Relaxed structures: GeBi2Te4

In a sheet of GeBi2Te4, every Bi atom was replaced by Sc, Ga or Sb. Each began in the structure of GeBi2Te4, and the atoms and the in-plane lattice relaxed within its symmetry.

A sheet of GeBi2Te4, relaxed in LDA (GPAW):
7
Lattice="4.2227 0 0 -2.1114 3.657 0 0 0 24.201" pbc="T T F"
Te 0 0 6.57
Bi 0 2.438 8.321
Te 2.111 1.219 10.383
Bi 0 0 12.446
Te 0 2.438 14.234
Ge 2.111 1.219 16.229
Te 0 0 17.588

A sheet of GeBi2Te4, relaxed in PBE (CP2K):
7
Lattice="4.3583 0 0 -2.1791 3.7744 0 0 0 24.201" pbc="T T F"
Te 0 0 6.413
Bi 0 2.516 8.192
Te 2.179 1.258 10.296
Bi 0 0 12.401
Te 0 2.516 14.196
Ge 2.179 1.258 16.439
Te 0 0 17.834

A sheet of GeSc2Te4, relaxed in LDA (GPAW):
7
Lattice="3.9783 0 0 -1.9891 3.4453 0 0 0 23.5734" pbc="T T F"
Te 0 0 6.675
Sc 0 2.297 8.234
Te 1.989 1.148 10.091
Sc 0 0 11.874
Te 0 2.297 13.523
Ge 1.989 1.148 15.796
Te 0 0 17.272

A sheet of GeSc2Te4, relaxed in PBE (CP2K):
7
Lattice="4.1133 0 0 -2.0566 3.5622 0 0 0 23.5734" pbc="T T F"
Te 0 0 6.474
Sc 0 2.375 8.036
Te 2.057 1.187 9.962
Sc 0 0 11.842
Te 0 2.375 13.447
Ge 2.057 1.187 16.099
Te 0 0 17.605

A sheet of GeGa2Te4, unstable to distortion according to a learned potential, relaxed in PBEsol (VASP):
7
Lattice="4.0038 0 0 -2.0019 3.4674 0 0 0 23.2428" pbc="T T F"
Te 0 0 6.756
Ga 0 2.312 8.126
Te 2.002 1.156 10.089
Ga 0 0 11.757
Te 0 2.312 13.323
Ge 2.002 1.156 15.36
Te 0 0 16.868

A sheet of GeGa2Te4, unstable to distortion according to a learned potential, relaxed in LDA (GPAW):
7
Lattice="3.9622 0 0 -1.9811 3.4314 0 0 0 23.2428" pbc="T T F"
Te 0 0 6.805
Ga 0 2.288 8.169
Te 1.981 1.144 10.105
Ga 0 0 11.756
Te 0 2.288 13.315
Ge 1.981 1.144 15.315
Te 0 0 16.813

A sheet of GeGa2Te4, unstable to distortion according to a learned potential, relaxed in PBE (CP2K):
7
Lattice="4.0885 0 0 -2.0443 3.5408 0 0 0 23.2428" pbc="T T F"
Te 0 0 6.644
Ga 0 2.361 8.026
Te 2.044 1.18 10.041
Ga 0 0 11.749
Te 0 2.361 13.322
Ge 2.044 1.18 15.486
Te 0 0 17.011

A sheet of GeSb2Te4, relaxed in PBE (CP2K):
7
Lattice="4.2853 0 0 -2.1426 3.7112 0 0 0 23.613" pbc="T T F"
Te 0 0 6.244
Sb 0 2.474 7.985
Te 2.143 1.237 10.015
Sb 0 0 12.048
Te 0 2.474 13.804
Ge 2.143 1.237 16.041
Te 0 0 17.47
